Relaxed structures: Ti3AlC

In Ti3AlC, every Ti atom was replaced by Sc or Ta. Each began in the structure of Ti3AlC, and the atoms and the lattice relaxed within its symmetry.

Ti3AlC (Pm-3m), relaxed in rev-vdW-DF2 (VASP):
{"group": "Pm-3m", "cell": {"a": 4.162}, "sites": [["Al", "1a", 0, 0, 0], ["C", "1b", 0.5, 0.5, 0.5], ["Ti", "3c", 0, 0.5, 0.5]]}

Sc3AlC (Pm-3m), relaxed in r2SCAN (our DFT code):
{"group": "Pm-3m", "cell": {"a": 4.502}, "sites": [["Al", "1a", 0, 0, 0], ["C", "1b", 0.5, 0.5, 0.5], ["Sc", "3c", 0, 0.5, 0.5]]}

Sc3AlC (Pm-3m), relaxed in rev-vdW-DF2 (VASP):
{"group": "Pm-3m", "cell": {"a": 4.488}, "sites": [["Al", "1a", 0, 0, 0], ["C", "1b", 0.5, 0.5, 0.5], ["Sc", "3c", 0, 0.5, 0.5]]}

Sc3AlC (Pm-3m), relaxed in LAK (VASP):
{"group": "Pm-3m", "cell": {"a": 4.531}, "sites": [["Al", "1a", 0, 0, 0], ["C", "1b", 0.5, 0.5, 0.5], ["Sc", "3c", 0, 0.5, 0.5]]}

Sc3AlC (Pm-3m), relaxed in optB88-vdW (CP2K):
{"group": "Pm-3m", "cell": {"a": 4.496}, "sites": [["Al", "1a", 0, 0, 0], ["C", "1b", 0.5, 0.5, 0.5], ["Sc", "3c", 0, 0.5, 0.5]]}

Ta3AlC (Pm-3m), unstable to distortion according to a learned potential, relaxed in rev-vdW-DF2 (VASP):
{"group": "Pm-3m", "cell": {"a": 4.274}, "sites": [["Al", "1a", 0, 0, 0], ["C", "1b", 0.5, 0.5, 0.5], ["Ta", "3c", 0, 0.5, 0.5]]}

Ta3AlC (Pm-3m), unstable to distortion according to a learned potential, relaxed in LAK (VASP):
{"group": "Pm-3m", "cell": {"a": 4.305}, "sites": [["Al", "1a", 0, 0, 0], ["C", "1b", 0.5, 0.5, 0.5], ["Ta", "3c", 0, 0.5, 0.5]]}

Ta3AlC (Pm-3m), unstable to distortion according to a learned potential, relaxed in optB88-vdW (CP2K):
{"group": "Pm-3m", "cell": {"a": 4.285}, "sites": [["Al", "1a", 0, 0, 0], ["C", "1b", 0.5, 0.5, 0.5], ["Ta", "3c", 0, 0.5, 0.5]]}

Sc3AlC (Pm-3m), held on the lattice of Ti3AlC, relaxed in r2SCAN (our DFT code):
{"group": "Pm-3m", "cell": {"a": 4.167}, "sites": [["Al", "1a", 0, 0, 0], ["C", "1b", 0.5, 0.5, 0.5], ["Sc", "3c", 0, 0.5, 0.5]]}

Sc3AlC (Pm-3m), held on the lattice of Ti3AlC, relaxed in rev-vdW-DF2 (VASP):
{"group": "Pm-3m", "cell": {"a": 4.162}, "sites": [["Al", "1a", 0, 0, 0], ["C", "1b", 0.5, 0.5, 0.5], ["Sc", "3c", 0, 0.5, 0.5]]}

Sc3AlC (Pm-3m), held on the lattice of Ti3AlC, relaxed in LAK (VASP):
{"group": "Pm-3m", "cell": {"a": 4.205}, "sites": [["Al", "1a", 0, 0, 0], ["C", "1b", 0.5, 0.5, 0.5], ["Sc", "3c", 0, 0.5, 0.5]]}

Sc3AlC (Pm-3m), held on the lattice of Ti3AlC, relaxed in optB88-vdW (CP2K):
{"group": "Pm-3m", "cell": {"a": 4.181}, "sites": [["Al", "1a", 0, 0, 0], ["C", "1b", 0.5, 0.5, 0.5], ["Sc", "3c", 0, 0.5, 0.5]]}
